Relaxed structures: HO

In HO, every O atom was replaced by S or Se. Each began in the structure of HO, and the atoms and the lattice relaxed within its symmetry.

HO (P41212), relaxed in r2SCAN+D3(BJ) (VASP):
{"group": "P4_12_12", "cell": {"a": 3.233, "c": 11.078}, "sites": [["H", "8b", 0.1527, 0.3143, 0.2589], ["O", "8b", 0.033, 0.2219, 0.71]]}

HO (P41212), relaxed in rev-vdW-DF2 (VASP):
{"group": "P4_12_12", "cell": {"a": 3.266, "c": 11.262}, "sites": [["H", "8b", 0.1482, 0.3181, 0.2579], ["O", "8b", 0.0364, 0.2206, 0.7109]]}

HO (P41212), relaxed in LDA (SIESTA):
{"group": "P4_12_12", "cell": {"a": 3.048, "c": 10.856}, "sites": [["H", "8b", 0.1214, 0.3639, 0.2547], ["O", "8b", 0.0464, 0.2314, 0.7123]]}

HS (P41212), relaxed in r2SCAN+D3(BJ) (VASP):
{"group": "P4_12_12", "cell": {"a": 4.31, "c": 13.631}, "sites": [["H", "8b", 0.1715, 0.6733, 0.5196], ["S", "8b", 0.0376, 0.1856, 0.6932]]}

HS (P41212), relaxed in rev-vdW-DF2 (VASP):
{"group": "P4_12_12", "cell": {"a": 4.29, "c": 13.569}, "sites": [["H", "8b", 0.1629, 0.6697, 0.5179], ["S", "8b", 0.044, 0.1863, 0.6925]]}

HSe (P41212), relaxed in r2SCAN+D3(BJ) (VASP):
{"group": "P4_12_12", "cell": {"a": 4.48, "c": 14.528}, "sites": [["H", "8b", 0.1521, 0.6791, 0.5176], ["Se", "8b", 0.0497, 0.1973, 0.6883]]}

HSe (P41212), relaxed in rev-vdW-DF2 (VASP):
{"group": "P4_12_12", "cell": {"a": 4.452, "c": 14.423}, "sites": [["H", "8b", 0.1412, 0.6768, 0.5153], ["Se", "8b", 0.0583, 0.1997, 0.6869]]}

HSe (P41212), relaxed in LDA (SIESTA):
{"group": "P4_12_12", "cell": {"a": 4.23, "c": 14.299}, "sites": [["H", "8b", 0.1195, 0.6525, 0.5089], ["Se", "8b", 0.0655, 0.2241, 0.6874]]}
